Crystal record: LaCo2F8 (I-42m)

The starting structure is that of TbCd2F8 (I-4), with Cd replaced by Co, and Tb replaced by La.

VASP relaxed the atoms and the lattice in PBE+U, with PBE PAW potentials (F, Co, La), a 520 eV cutoff, Gaussian smearing of 0.05 eV, U = 3.32 eV on Co d and 6×6×6 k-points along the computed cell's own vectors. r2SCAN was run once at that geometry, with no U, from the same starting spins. The spins are collinear and spin–orbit coupling is left out, so no moment has an orbital part. An atom's moment is the part within a sphere round it, so the atoms' moments needn't add up to the cell's. In a test, such moments on V to Ni lay typically 0.2 to 0.4 μB from measured ordered moments. In a test, a search of spin orders like the one below ended with antiparallel spins for three in four known antiferromagnets, and with parallel ones for seven in eight ferromagnets.

Computing times, on virtual CPUs of a shared server
Method | k-points | Work | Runs | Total CPU time
PBE+U (VASP) | 6×6×6 | 1 cell of 11 atoms, relaxed | 24 | 42 h
r2SCAN (VASP) | 6×6×6 | 1 cell of 11 atoms, fixed geometry | 1 | 89 min
A total includes any relaxation, mostly from another method's geometry, and further runs for band edges, spin states, other properties or references, whose cells and meshes can differ.

A machine-learned potential finds that the relaxed structure, once disturbed, distorts and gains about 8 meV per atom or more. In a metal, r2SCAN tends to overstate moments. The PBE+U formation energy is against the pure elements, each relaxed by the same method but with no U on Co. It includes the fitted corrections of Wang et al. (2021) that the Materials Project uses: −0.462 eV for each F and −1.638 eV for each Co. In a test on known compounds, such values lay typically 0.05 eV per atom from measured enthalpies, and over 0.18 in one case of ten. It doesn't show whether the crystal is stable against other compounds.

The crystal is tetragonal, I-42m (No. 121), with a = 4.914 Å, c = 12.020 Å. These and the sites are of the conventional cell, and the computed one has 11 atoms.

Element | Site | Position | Spin moment in PBE+U (μB) | Spin moment in r2SCAN (μB)
F | 8i | 0.3000, 0.3000, 0.4174 | 0.08 | 0.09
F | 8i | 0.3001, 0.3001, 0.1863 | 0.10 | 0.11
Co | 4e | 0, 0, 0.1930 | 3.08 | 3.05
La | 2b | 0, 0, 1/2 | 0.03 | 0.02

Net spin moment of the 11-atom cell: PBE+U gives 7.00 μB, r2SCAN gives 7.00 μB
Formation energy: PBE+U gives −3.034 eV/atom
Volume: PBE+U gives 13.19 Å³ per atom

In PBE+U the state given has parallel spins, and no gap or one of under 0.1 eV. Its spins started with sizes of 4 μB on Co. The crystal was first relaxed from a start with parallel spins, and two other patterns of signs were then tried at that geometry. The first state is the one given. The nearest other had antiparallel spins that cancel, and lay 52 meV per atom of Co above it. An order that wasn't tried may lie lower. The same was done from low starting moments on Co, which ended 116 meV per atom higher, with up to 0.9 μB on Co. The relaxation kept the symmetry of the atoms and their starting spins. Any distortions of under 0.02 Å were then averaged out. The crystal started in the space group I-4 and ended in I-42m.